Trigonal Na6VMn2F18 from first principles

The starting structure is that of Li2MnF6 (P-3m1), with the Mn on one of its sites replaced by V, and Li replaced by Na.

VASP relaxed the atoms and the lattice in PBE+U, with PBE PAW potentials (F, Na_pv, V_pv, Mn_pv), a 520 eV cutoff, Gaussian smearing of 0.05 eV, U = 3.25 eV on V d, U = 3.9 eV on Mn d and 3×3×5 k-points along the computed cell's own vectors. r2SCAN was run once at that geometry, with no U, from the same starting spins. The spins are collinear and spin–orbit coupling is left out, so no moment has an orbital part. An atom's moment is the part within a sphere round it, so the atoms' moments needn't add up to the cell's. In a test, such moments on V to Ni lay typically 0.2 to 0.4 μB from measured ordered moments. In a test, a search of spin orders like the one below ended with antiparallel spins for three in four known antiferromagnets, and with parallel ones for seven in eight ferromagnets.

Computing times, on virtual CPUs of a shared server
Method | k-points | Work | Runs | Total CPU time
PBE+U (VASP) | 3×3×5 | 1 cell of 27 atoms, relaxed | 5 | 3.2 h
r2SCAN (VASP) | 3×3×5 | 1 cell of 27 atoms, fixed geometry | 1 | 89 min
A total includes any relaxation, mostly from another method's geometry, and further runs for band edges, spin states, other properties or references, whose cells and meshes can differ.

The PBE+U formation energy is against the pure elements, each relaxed by the same method but with no U on V or Mn. It includes the fitted corrections of Wang et al. (2021) that the Materials Project uses: −0.462 eV for each F, −1.700 eV for each V and −1.668 eV for each Mn. In a test on known compounds, such values lay typically 0.05 eV per atom from measured enthalpies, and over 0.18 in one case of ten. It doesn't show whether the crystal is stable against other compounds.

Net spin moment of the 27-atom cell: PBE+U gives 7.00 μB, r2SCAN gives 7.00 μB
Formation energy: PBE+U gives −2.895 eV/atom
Volume: PBE+U gives 13.84 Å³ per atom

In PBE+U the state given has parallel spins, and a gap at the computed k-points. Its spins started with sizes of 3 μB on V and 5 μB on Mn. The crystal was first relaxed from a start with parallel spins, and two other patterns of signs were then tried at that geometry. The first state is the one given. The nearest other had antiparallel spins that don't cancel, with a net moment of 1.00 μB for this cell, and lay within 1 meV per atom of Mn or V of it, above or below. So small a difference leaves the true order open. The relaxation kept the symmetry of the atoms and their starting spins. Any distortions of under 0.02 Å were then averaged out.

The crystal is trigonal, P-3m1 (No. 164), with a = 9.646 Å, c = 4.639 Å. These and the sites are of the conventional cell, and the computed one has 27 atoms.

Element | Site | Position | Spin moment in PBE+U (μB) | Spin moment in r2SCAN (μB)
F | 6i | 0.0960, 0.1920, 0.2140 | 0.00 | 0.00
F | 6i | 0.4843, 0.2422, 0.2739 | 0.00 | 0.02
F | 6i | 0.1500, 0.5750, 0.2745 | 0.00 | 0.02
Na | 6g | 0, 0.3439, 0 | 0.00 | 0.00
V | 1a | 0, 0, 0 | 0.99 | 0.97
Mn | 2d | 2/3, 1/3, 0.4997 | 2.97 | 2.82